Crystal record: AgPdSn2 (P4/mmm)

This crystal was derived from AgInSn2 (P4/mmm) by replacing In by Pd.

The geometry is from r2SCAN (our DFT code, 500 eV cutoff) under symmetry constraints. Single-point runs followed with RPA@r2SCAN (VASP). Values from the hybrid HSE06 (our DFT code) and PBEsol (our DFT code) follow a separate relaxation.

Computing times, on virtual CPUs of a shared Intel Xeon server
Method | k-points | One run
r2SCAN (our DFT code) | 11×11×4 | 56 s on 1 CPU
r2SCAN (VASP) | 11×11×4 | not given
PBEsol (our DFT code) | 11×11×4 | 40 s on 1 CPU
SCAN+rVV10 (VASP) | 11×11×4 | not given
r2SCAN+SOC (our DFT code) | 11×11×4 | 1.9 min on 1 CPU
HSE06 (our DFT code) | 9×9×3 | 69 s on 2 CPUs
RPA@r2SCAN (VASP) | n/a | not given
One run is the wall time to compute the 4-atom cell from scratch, at fixed geometry with those k-points, plus any analysis of its bands, orbitals and charges, which differs between methods. The RPA's time for a cell covers about twenty starts of its program, on the primitive cell and several k-meshes, which count as one run.

A machine-learned potential finds that this structure, once disturbed, distorts and gains at least 31 meV per atom. The RPA's numerical error is about 5 meV per atom in a crystal with a clear gap and 15 in one without, or at times three times that, so it doesn't resolve smaller differences. The Fermi velocity is from interpolated bands, which at times puts it 10 to 20% too low. HSE06 tends to make a metal's bands too wide and its moments too large, so a GGA is often nearer to measurement. The density of states is a broadened average over interpolated bands, and can be 20% or more from the value at the Fermi level itself.

Tetragonal, P4/mmm (No. 123), with a = 3.230 Å, c = 7.856 Å
Ag 1a (0, 0, 0)
Pd 1b (0, 0, 1/2)
Sn 2h (1/2, 1/2, 0.277)

Formation energy (eV/atom): r2SCAN gives −0.067, HSE06 gives −0.198, PBEsol gives −0.176, RPA@r2SCAN gives −0.131
Volume per atom (Å³): r2SCAN gives 20.49, HSE06 gives 20.43, PBEsol gives 19.80
Density of states at E_F (states/eV per atom): r2SCAN gives 0.38, HSE06 gives 0.37, PBEsol gives 0.39
Highest phonon at Γ (cm⁻¹): HSE06 gives 118, PBEsol gives 127
Mean Fermi velocity (10⁵ m/s): r2SCAN gives 8.1, HSE06 gives 7.6, PBEsol gives 8.2

It has no band gap in r2SCAN. It has none in HSE06 either. BLYP in the program VASP disagrees on the volume per atom, giving 23.20 Å³.

At 0 K, PBEsol finds almost no stiffness against one strain.